Relaxed structures: Ca3MgO4

In Ca3MgO4, one O atom in 16 (next to 6 Ca) was replaced by N or S. All runs used one cell of 32 atoms, in which the atoms and the lattice relaxed.

Ca3MgO4 (P4/mmm), relaxed in r2SCAN (VASP):
{"group": "P4/mmm", "cell": {"a": 3.332, "c": 9.309}, "sites": [["Ca", "1a", 0, 0, 0], ["Ca", "2h", 0.5, 0.5, 0.2603], ["Mg", "1b", 0, 0, 0.5], ["O", "1c", 0.5, 0.5, 0], ["O", "1d", 0.5, 0.5, 0.5], ["O", "2g", 0, 0, 0.2674]]}

N substituting for O (next to 6 Ca) in Ca3MgO4 (P4/mmm), 1 in 16, spin-polarized, relaxed in r2SCAN (VASP):
{"group": "I4/mmm", "cell": {"a": 6.703, "c": 18.564}, "sites": [["Ca", "4e", 0, 0, 0.1309], ["Ca", "4e", 0, 0, 0.3695], ["Ca", "8g", 0, 0.5, 0.1298], ["Ca", "8h", 0.2461, 0.2461, 0], ["Mg", "8f", 0.25, 0.25, 0.25], ["N", "2b", 0, 0, 0.5], ["O", "2a", 0, 0, 0], ["O", "4c", 0, 0.5, 0], ["O", "4d", 0, 0.5, 0.25], ["O", "4e", 0, 0, 0.2507], ["O", "16m", 0.2496, 0.2496, 0.1342]]}

N substituting for O (next to 6 Ca) in Ca3MgO4 (P4/mmm), 1 in 16, spin-polarized, relaxed in PBEsol (Quantum ESPRESSO):
{"group": "I4/mmm", "cell": {"a": 6.649, "c": 18.493}, "sites": [["Ca", "4e", 0, 0, 0.1305], ["Ca", "4e", 0, 0, 0.3698], ["Ca", "8g", 0, 0.5, 0.1296], ["Ca", "8h", 0.247, 0.247, 0], ["Mg", "8f", 0.25, 0.25, 0.25], ["N", "2b", 0, 0, 0.5], ["O", "2a", 0, 0, 0], ["O", "4c", 0, 0.5, 0], ["O", "4d", 0, 0.5, 0.25], ["O", "4e", 0, 0, 0.2505], ["O", "16m", 0.2494, 0.2494, 0.1335]]}

S substituting for O (next to 6 Ca) in Ca3MgO4 (P4/mmm), 1 in 16, relaxed in r2SCAN (VASP):
32
Lattice="0.0033 6.8687 0 -6.8725 -0.0033 0 3.4379 3.436 9.3564" pbc="T T T"
S -5.165 1.721 0.011
O -1.735 1.72 0.011
Ca -3.36 3.536 0.011
Ca -0.108 3.54 0.011
O -5.166 5.154 0.011
O -1.731 5.157 0.011
Ca -3.351 6.782 0.011
Ca -0.112 6.782 0.011
Ca -1.745 1.746 2.457
Ca -5.161 5.178 2.457
Ca -1.759 5.152 2.502
O -0.018 6.865 2.549
Ca -5.229 1.713 2.601
O -0.035 3.442 2.551
O -3.424 3.461 2.558
O -3.438 6.846 2.561
Mg -3.709 3.417 4.693
Mg 0.027 3.709 4.685
O 1.722 4.875 4.688
O -1.416 5.152 4.655
Mg -0.271 6.853 4.685
Mg -3.407 7.142 4.693
O -1.712 8.308 4.689
O -4.851 8.585 4.723
O -3.456 3.429 6.829
O -0.003 3.413 6.817
Ca -1.791 5.149 6.776
O -3.469 6.875 6.827
O 0.014 6.897 6.819
Ca 1.693 5.182 6.921
Ca -1.723 8.614 6.921
Ca 1.679 8.588 6.876

S substituting for O (next to 6 Ca) in Ca3MgO4 (P4/mmm), 1 in 16, relaxed in PBEsol (Quantum ESPRESSO):
32
Lattice="0.0001 6.7795 0 -6.7816 -0.0001 0 3.3909 3.3898 9.3478" pbc="T T T"
S -5.098 1.7 0.011
O -1.711 1.698 0.011
Ca -3.315 3.492 0.011
Ca -0.108 3.493 0.011
O -5.099 5.088 0.011
O -1.71 5.09 0.011
Ca -3.31 6.693 0.011
Ca -0.113 6.692 0.011
Ca -1.72 1.717 2.449
Ca -5.097 5.107 2.449
O -3.384 3.414 2.538
O -0.033 3.4 2.532
Ca -1.731 5.087 2.496
O -3.394 6.761 2.539
O -0.022 6.774 2.531
Ca -5.145 1.696 2.587
Mg -3.603 3.383 4.687
Mg 0.011 3.599 4.682
O 1.699 4.878 4.684
O -1.472 5.082 4.653
Mg -0.212 6.773 4.682
Mg -3.38 6.989 4.688
O -1.692 8.267 4.685
O -4.862 8.472 4.717
O -3.413 3.384 6.838
O -0.004 3.372 6.83
Ca -1.754 5.086 6.782
O -3.424 6.79 6.838
O 0.007 6.804 6.831
Ca 1.671 5.107 6.92
Ca -1.706 8.497 6.921
Ca 1.66 8.477 6.873
